Hf2WV2Se10 (P-3m1)

Hf2WV2Se10 was built from Hf2TiV2Se10 (P-3m1; itself made from HfSe2 by substitution) by replacing Ti by W.

Structure relaxed by rVV10 in the program VASP. Also run on that structure: the hybrid HSE06 (our DFT code).

Computing times, on virtual CPUs of a shared AMD EPYC server
Method | k-points | One run
rVV10 (VASP) | 9×9×1 | not given
r2SCAN+rVV10 (VASP) | 9×9×1 | not given
HISS (our DFT code) | 5×5×1 | 80 s on 6 CPUs
HSE06 (our DFT code) | 9×9×1 | 84 s on 16 CPUs
PBEsol+DMFT (w2dynamics) | 10×10×1 | not given
One run is the wall time to compute the 15-atom cell from scratch, at fixed geometry with those k-points, plus any analysis of its bands, orbitals and charges, which differs between methods. DMFT's k-points and times are for primitive cells, which can have fewer atoms, and one run covers its bands and all the iterations of its loop.

A machine-learned potential finds that this structure, once disturbed, distorts and gains at least 39 meV per atom. The anisotropy is the energy with the spins across an axis, as a mean over such directions, less that with them along it. Here that axis is the crystal's main axis of symmetry. It is the spin-orbit part alone, with no dipolar or shape energy, for a perfectly ordered crystal at 0 K, from the magnetic force theorem on a finer k-mesh than the one listed (in the first method, 21×21×2). In tests on 17 metals, PBEsol gave the measured sign for 16, but came within a factor of two for only 10. A semiconductor whose gap it closes can get the wrong sign, as MnTe did. HSE06 tends to make a metal's bands too wide and its moments too large, so a GGA is often nearer to measurement. Bulk Hf2WV2Se10 was computed with parallel spins. At its relaxed geometry under rVV10, one antiparallel start ends within 15 meV per magnetic atom, so the true order is left open. The geometry comes from the rVV10 functional, which tends to make lattice constants too large, by up to about 3%.

The crystal is trigonal, P-3m1 (No. 164), with a = 3.609 Å, c = 30.625 Å. Its sites are W 1a (0, 0, 0); V 2c (0, 0, 0.4038); Se 2d (2/3, 1/3, 0.1485), 2d (1/3, 2/3, 0.0519), 2d (2/3, 1/3, 0.3551), 2d (1/3, 2/3, 0.2577), 2d (1/3, 2/3, 0.4524); Hf 2c (0, 0, 0.2033).

Method | Formation energy (eV/atom) | Spin moment per atom (μB) | Volume per atom (Å³) | Magnetocrystalline anisotropy (positive for an easy axis), in meV/atom
rVV10 | −0.758 | 0.14 | 23.03 | −0.059
HSE06 | n/a | 0.13 | n/a | n/a

It has no band gap in rVV10, and the states at the Fermi level are mainly V d and Se p. It has none in HSE06 either. r2SCAN+rVV10 in the program VASP disagrees on the formation energy, giving −0.971 eV/atom. r2SCAN-L in the program VASP has no result, as it failed a test of convergence. Dynamical mean-field theory (PBEsol+DMFT in w2dynamics; U = 4.9 eV and J = 0.64 eV on V d; a static U of 3 eV on Se p) describes the paramagnet at 600 K. Such results depend on U and J, and some true Mott insulators stay metals. The paramagnet is a metal whose quasiparticles are damped, so its mass enhancement is rough. It has a mass enhancement of 1.9 and unscreened d moments of up to 1.1 μB.

At 0 K, rVV10 in our DFT code finds no imaginary vibration at the zone centre.